Relaxed structures: MgCdPb2O4

In MgCdPb2O4, every Mg atom was replaced by Cu, Zn or Ge. Each began in the structure of MgCdPb2O4, and the atoms and the lattice relaxed within its symmetry.

CdCuPb2O4 (I4mm), unstable to distortion according to a learned potential, relaxed in rVV10:
{"group": "I4mm", "cell": {"a": 5.759, "c": 25.176}, "sites": [["Cd", "2a", 0, 0, 0.8019], ["Cd", "4b", 0, 0.5, 0.3674], ["Cu", "2a", 0, 0, 0.3234], ["Cu", "4b", 0, 0.5, 0.018], ["O", "8c", 0.2359, 0.2359, 0.3322], ["O", "8c", 0.2493, 0.2493, 0.0084], ["O", "8c", 0.2496, 0.2496, 0.6658], ["Pb", "2a", 0, 0, 0.1166], ["Pb", "2a", 0, 0, 0.4603], ["Pb", "2a", 0, 0, 0.6163], ["Pb", "2a", 0, 0, 0.9601], ["Pb", "4b", 0, 0.5, 0.2126]]}

ZnCdPb2O4 (I4mm), unstable to distortion according to a learned potential, relaxed in rVV10:
{"group": "I4mm", "cell": {"a": 5.857, "c": 25.306}, "sites": [["Cd", "2a", 0, 0, 0.8051], ["Cd", "4b", 0, 0.5, 0.3621], ["O", "8c", 0.2416, 0.2416, 0.3333], ["O", "8c", 0.2496, 0.2496, 0.6672], ["O", "8c", 0.2497, 0.2497, 0.0056], ["Pb", "2a", 0, 0, 0.1204], ["Pb", "2a", 0, 0, 0.4588], ["Pb", "2a", 0, 0, 0.6201], ["Pb", "2a", 0, 0, 0.9584], ["Pb", "4b", 0, 0.5, 0.2136], ["Zn", "2a", 0, 0, 0.3204], ["Zn", "4b", 0, 0.5, 0.0205]]}

CdGePb2O4 (I4mm), unstable to distortion according to a learned potential, relaxed in rVV10:
{"group": "I4mm", "cell": {"a": 5.722, "c": 27.172}, "sites": [["Cd", "2a", 0, 0, 0.8069], ["Cd", "4b", 0, 0.5, 0.3662], ["Ge", "2a", 0, 0, 0.3033], ["Ge", "4b", 0, 0.5, 0.0331], ["O", "8c", 0.2336, 0.2336, 0.335], ["O", "8c", 0.2493, 0.2493, 0.0002], ["O", "8c", 0.2495, 0.2495, 0.6676], ["Pb", "2a", 0, 0, 0.123], ["Pb", "2a", 0, 0, 0.455], ["Pb", "2a", 0, 0, 0.6227], ["Pb", "2a", 0, 0, 0.9553], ["Pb", "4b", 0, 0.5, 0.2122]]}
